Relaxed structures: Li8HfO6

In Li8HfO6, every Hf atom was replaced by Ti, V, W or Pb. Each began in the structure of Li8HfO6, and the atoms and the lattice relaxed within its symmetry.

Li8HfO6 (R-3), relaxed in LDA (SIESTA):
{"group": "R-3", "cell": {"a": 5.395, "c": 15.188}, "sites": [["Hf", "3a", 0, 0, 0], ["Li", "6c", 0, 0, 0.3418], ["Li", "18f", 0.0171, 0.6436, 0.8788], ["O", "18f", 0.0098, 0.6939, 0.0807]]}

Li8TiO6 (R-3), relaxed in LDA (SIESTA):
{"group": "R-3", "cell": {"a": 5.295, "c": 14.768}, "sites": [["Li", "6c", 0, 0, 0.3398], ["Li", "18f", 0.016, 0.6448, 0.8811], ["O", "18f", 0.0095, 0.7001, 0.078], ["Ti", "3a", 0, 0, 0]]}

Li8VO6 (R-3), spin-polarized, relaxed in PBEsol (VASP):
{"group": "R-3", "cell": {"a": 5.318, "c": 14.793}, "sites": [["Li", "6c", 0, 0, 0.34], ["Li", "18f", 0.0159, 0.3705, 0.8822], ["O", "18f", 0.0098, 0.3075, 0.0774], ["V", "3a", 0, 0, 0]]}

Li8VO6 (R-3), spin-polarized, relaxed in LDA (SIESTA):
{"group": "R-3", "cell": {"a": 5.27, "c": 14.636}, "sites": [["Li", "6c", 0, 0, 0.3394], ["Li", "18f", 0.0158, 0.3709, 0.8821], ["O", "18f", 0.0096, 0.308, 0.0773], ["V", "3a", 0, 0, 0]]}

Li8WO6 (R-3), relaxed in LDA (SIESTA):
{"group": "R-3", "cell": {"a": 5.323, "c": 15.159}, "sites": [["Li", "6c", 0, 0, 0.3397], ["Li", "18f", 0.0143, 0.3711, 0.8809], ["O", "18f", 0.0081, 0.3131, 0.08], ["W", "3a", 0, 0, 0]]}
